Magnetic moments of Sr2FeGe2O7 (P-421m)

The starting structure is that of Sr2MnSi2O7 (P-421m), with Mn replaced by Fe, and Si replaced by Ge.

VASP relaxed the atoms and the lattice in PBE+U, with PBE PAW potentials (O, Fe_pv, Ge_d, Sr_sv), a 520 eV cutoff, Gaussian smearing of 0.05 eV, U = 5.3 eV on Fe d and 3×3×4 k-points along the computed cell's own vectors. r2SCAN was run once at that geometry, with no U, from the same starting spins. The spins are collinear and spin–orbit coupling is left out, so no moment has an orbital part. An atom's moment is the part within a sphere round it, so the atoms' moments needn't add up to the cell's. In a test, such moments on V to Ni lay typically 0.2 to 0.4 μB from measured ordered moments. In a test, a search of spin orders like the one below ended with antiparallel spins for three in four known antiferromagnets, and with parallel ones for seven in eight ferromagnets.

Computing times, on virtual CPUs of a shared Intel Xeon server
Method | k-points | Work | Runs | Total CPU time
PBE+U (VASP) | 3×3×4 | 1 cell of 24 atoms, relaxed | 5 | 93 min
r2SCAN (VASP) | 3×3×4 | 1 cell of 24 atoms, fixed geometry | 1 | 62 min
A total includes any relaxation, mostly from another method's geometry, and further runs for band edges, spin states, other properties or references, whose cells and meshes can differ.

The PBE+U formation energy is against the pure elements, each relaxed by the same method but with no U on Fe. It includes the fitted corrections of Wang et al. (2021) that the Materials Project uses: −0.687 eV for each O and −2.256 eV for each Fe. In a test on known compounds, such values lay typically 0.05 eV per atom from measured enthalpies, and over 0.18 in one case of ten. It doesn't show whether the crystal is stable against other compounds.

Net spin moment of the 24-atom cell: PBE+U gives 0.00 μB, r2SCAN gives 0.00 μB
Formation energy: PBE+U gives −2.542 eV/atom
Volume: PBE+U gives 15.69 Å³ per atom

In PBE+U the state given has antiparallel spins that cancel, and a gap at the computed k-points. Its spins started with sizes of 5 μB on Fe. The crystal was first relaxed from a start with parallel spins, and one other pattern of signs was then tried at that geometry. That lay 1 meV per atom of Fe below the first state, so it was relaxed in its turn and is the one given. The first had parallel spins, with a net moment of 8.00 μB for this cell. So small a difference leaves the true order open. The relaxation kept the symmetry of the atoms and their starting spins. Any distortions of under 0.02 Å were then averaged out.

The crystal is tetragonal (P-421m). Its 24-atom cell in extended XYZ format, in Å:
24
Lattice="8.3734 0 0 0 8.3734 0 0 0 5.3696" pbc="T T T"
O 0 4.187 1.002
O 4.187 0 4.368
O 5.337 1.15 1.479
O 1.15 3.037 3.891
O 3.037 7.224 1.479
O 7.224 5.337 3.891
O 4.874 2.659 4.255
O 0.688 1.528 1.115
O 3.499 5.714 4.255
O 7.686 6.846 1.115
O 5.714 4.874 1.115
O 1.528 7.686 4.255
O 2.659 3.499 1.115
O 6.846 0.688 4.255
Fe 4.187 4.187 0
Fe 0 0 0
Ge 5.367 1.18 5.105
Ge 1.18 3.007 0.265
Ge 3.007 7.193 5.105
Ge 7.193 5.367 0.265
Sr 6.98 2.793 2.728
Sr 2.793 1.394 2.641
Sr 1.394 5.58 2.728
Sr 5.58 6.98 2.641

Spin moments in μB, in the same order of atoms:
PBE+U: 0.00 0.00 0.00 0.00 0.00 0.00 0.03 −0.03 0.03 −0.03 0.03 −0.03 0.03 −0.03 3.71 −3.71 0.00 0.00 0.00 0.00 0.00 0.00 0.00 0.00
r2SCAN: 0.00 0.00 0.00 0.00 0.00 0.00 0.06 −0.06 0.06 −0.06 0.06 −0.06 0.06 −0.06 3.60 −3.60 0.00 0.00 0.00 0.00 0.00 0.00 0.00 0.00